Relaxed structures: HfPd9Bi2

One point defect at a time was put into HfPd9Bi2: Bi-on-Pd antisite (site 1 of 4); Hf interstitial; N interstitial. The perfect cell has 24 atoms. Its lattice was held, and the atoms relaxed.

HfPd9Bi2 (P4/mmm), relaxed in r2SCAN (our DFT code):
{"group": "P4/mmm", "cell": {"a": 4.053, "c": 12.252}, "sites": [["Bi", "2g", 0, 0, 0.3319], ["Hf", "1a", 0, 0, 0], ["Pd", "1c", 0.5, 0.5, 0], ["Pd", "2e", 0, 0.5, 0.5], ["Pd", "2h", 0.5, 0.5, 0.3292], ["Pd", "4i", 0, 0.5, 0.156]]}

HfPd9Bi2 (P4/mmm), relaxed in PBEsol (our DFT code):
{"group": "P4/mmm", "cell": {"a": 4.023, "c": 12.144}, "sites": [["Bi", "2g", 0, 0, 0.3314], ["Hf", "1a", 0, 0, 0], ["Pd", "1c", 0.5, 0.5, 0], ["Pd", "2e", 0, 0.5, 0.5], ["Pd", "2h", 0.5, 0.5, 0.3299], ["Pd", "4i", 0, 0.5, 0.157]]}

HfPd9Bi2 (P4/mmm), relaxed in optB88-vdW (CP2K):
{"group": "P4/mmm", "cell": {"a": 4.107, "c": 12.497}, "sites": [["Bi", "2g", 0, 0, 0.3304], ["Hf", "1a", 0, 0, 0], ["Pd", "1c", 0.5, 0.5, 0], ["Pd", "2e", 0, 0.5, 0.5], ["Pd", "2h", 0.5, 0.5, 0.3264], ["Pd", "4i", 0, 0.5, 0.1522]]}

A neutral Bi-on-Pd antisite (site 1 of 4) in HfPd9Bi2 (P4/mmm), 24-atom cell, relaxed in r2SCAN (our DFT code) (doubtful: the cell, or its vacuum, may be too small for this result):
{"group": "I4/mmm", "cell": {"a": 5.731, "c": 24.504}, "sites": [["Bi", "2a", 0, 0, 0], ["Bi", "8g", 0, 0.5, 0.1685], ["Hf", "4c", 0, 0.5, 0], ["Pd", "2b", 0, 0, 0.5], ["Pd", "4e", 0, 0, 0.1634], ["Pd", "4e", 0, 0, 0.3349], ["Pd", "8f", 0.25, 0.25, 0.25], ["Pd", "16m", 0.2438, 0.2438, 0.4204]]}

A neutral Bi-on-Pd antisite (site 1 of 4) in HfPd9Bi2 (P4/mmm), 24-atom cell, relaxed in PBEsol (our DFT code) (doubtful: the cell, or its vacuum, may be too small for this result):
{"group": "I4/mmm", "cell": {"a": 5.689, "c": 24.287}, "sites": [["Bi", "2a", 0, 0, 0], ["Bi", "8g", 0, 0.5, 0.168], ["Hf", "4c", 0, 0.5, 0], ["Pd", "2b", 0, 0, 0.5], ["Pd", "4e", 0, 0, 0.1643], ["Pd", "4e", 0, 0, 0.3338], ["Pd", "8f", 0.25, 0.25, 0.25], ["Pd", "16m", 0.2438, 0.2438, 0.4197]]}

A neutral Hf interstitial in HfPd9Bi2 (P4/mmm), 24-atom cell, relaxed in r2SCAN (our DFT code):
{"group": "I4mm", "cell": {"a": 5.731, "c": 24.504}, "sites": [["Bi", "2a", 0, 0, 0.1646], ["Bi", "2a", 0, 0, 0.2917], ["Bi", "2a", 0, 0, 0.6599], ["Bi", "2a", 0, 0, 0.8334], ["Hf", "2a", 0, 0, 0.0137], ["Hf", "2a", 0, 0, 0.3945], ["Hf", "2a", 0, 0, 0.5117], ["Pd", "4b", 0, 0.5, 0.0065], ["Pd", "4b", 0, 0.5, 0.1605], ["Pd", "4b", 0, 0.5, 0.3472], ["Pd", "8c", 0.2261, 0.2261, 0.9317], ["Pd", "8c", 0.2299, 0.2299, 0.7417], ["Pd", "8c", 0.2495, 0.2495, 0.5815]]}

A neutral Hf interstitial in HfPd9Bi2 (P4/mmm), 24-atom cell, relaxed in PBEsol (our DFT code):
{"group": "I4mm", "cell": {"a": 5.689, "c": 24.287}, "sites": [["Bi", "2a", 0, 0, 0.1641], ["Bi", "2a", 0, 0, 0.2919], ["Bi", "2a", 0, 0, 0.6599], ["Bi", "2a", 0, 0, 0.8336], ["Hf", "2a", 0, 0, 0.0135], ["Hf", "2a", 0, 0, 0.3945], ["Hf", "2a", 0, 0, 0.5109], ["Pd", "4b", 0, 0.5, 0.0066], ["Pd", "4b", 0, 0.5, 0.1612], ["Pd", "4b", 0, 0.5, 0.3459], ["Pd", "8c", 0.2257, 0.2257, 0.9315], ["Pd", "8c", 0.2297, 0.2297, 0.742], ["Pd", "8c", 0.249, 0.249, 0.5818]]}

A neutral N interstitial in HfPd9Bi2 (P4/mmm), 24-atom cell, relaxed in r2SCAN (our DFT code):
{"group": "Fmmm", "cell": {"a": 8.105, "b": 8.105, "c": 24.504}, "sites": [["Bi", "16n", 0.2489, 0, 0.3333], ["Hf", "8g", 0.2445, 0, 0], ["N", "4b", 0, 0, 0.5], ["Pd", "8f", 0.25, 0.25, 0.25], ["Pd", "8h", 0, 0.2332, 0], ["Pd", "8i", 0, 0, 0.0805], ["Pd", "8i", 0, 0, 0.2522], ["Pd", "8i", 0, 0, 0.4119], ["Pd", "16j", 0.25, 0.25, 0.0796], ["Pd", "16m", 0, 0.2418, 0.1675]]}

A neutral N interstitial in HfPd9Bi2 (P4/mmm), 24-atom cell, relaxed in PBEsol (our DFT code):
{"group": "Fmmm", "cell": {"a": 8.045, "b": 8.045, "c": 24.287}, "sites": [["Bi", "16n", 0.2491, 0, 0.3335], ["Hf", "8g", 0.2428, 0, 0], ["N", "4b", 0, 0, 0.5], ["Pd", "8f", 0.25, 0.25, 0.25], ["Pd", "8h", 0, 0.2355, 0], ["Pd", "8i", 0, 0, 0.0806], ["Pd", "8i", 0, 0, 0.2519], ["Pd", "8i", 0, 0, 0.4126], ["Pd", "16j", 0.25, 0.25, 0.0801], ["Pd", "16m", 0, 0.2429, 0.1675]]}

A neutral N interstitial in HfPd9Bi2 (P4/mmm), 24-atom cell, relaxed in optB88-vdW (CP2K):
{"group": "Fmmm", "cell": {"a": 8.214, "b": 8.214, "c": 24.995}, "sites": [["Bi", "16n", 0.2498, 0, 0.1659], ["Hf", "8g", 0.2473, 0, 0], ["N", "4b", 0, 0, 0.5], ["Pd", "8f", 0.25, 0.25, 0.25], ["Pd", "8h", 0, 0.2324, 0], ["Pd", "8i", 0, 0, 0.0789], ["Pd", "8i", 0, 0, 0.2516], ["Pd", "8i", 0, 0, 0.4133], ["Pd", "16j", 0.25, 0.25, 0.0774], ["Pd", "16m", 0, 0.2446, 0.1668]]}
